Relaxed structures: Ga3PAs2

The P and As atoms of Ga3PAs2 were arranged in different patterns on the sites that they share. All patterns used one cell of 12 atoms with 6 of these sites, and the atoms and the lattice relaxed.

Ga3PAs2 (Cc), relaxed in PBE:
{"group": "Cc", "cell": {"a": 6.934, "b": 12.013, "c": 6.932, "beta": 109.43}, "sites": [["As", "4a", 0.2909, 0.416, 0.1254], ["As", "4a", 0.2915, 0.2484, 0.6253], ["Ga", "4a", 0.4104, 0.0787, 0.4937], ["Ga", "4a", 0.4134, 0.2447, 0.0035], ["Ga", "4a", 0.4251, 0.4167, 0.5041], ["P", "4a", 0.2912, 0.0818, 0.1256]]}

Ga3PAs2 (Cm), relaxed in PBE:
{"group": "Cm", "cell": {"a": 6.935, "b": 12.012, "c": 6.936, "beta": 109.45}, "sites": [["As", "2a", 0.2915, 0.5, 0.3743], ["As", "2a", 0.292, 0, 0.8751], ["As", "4b", 0.2923, 0.1679, 0.3742], ["Ga", "2a", 0.1668, 0, 0.4983], ["Ga", "2a", 0.1732, 0.5, 0.9949], ["Ga", "4b", 0.1614, 0.1716, 0.9943], ["Ga", "4b", 0.1699, 0.3335, 0.5081], ["P", "4b", 0.2922, 0.3338, 0.8745]]}
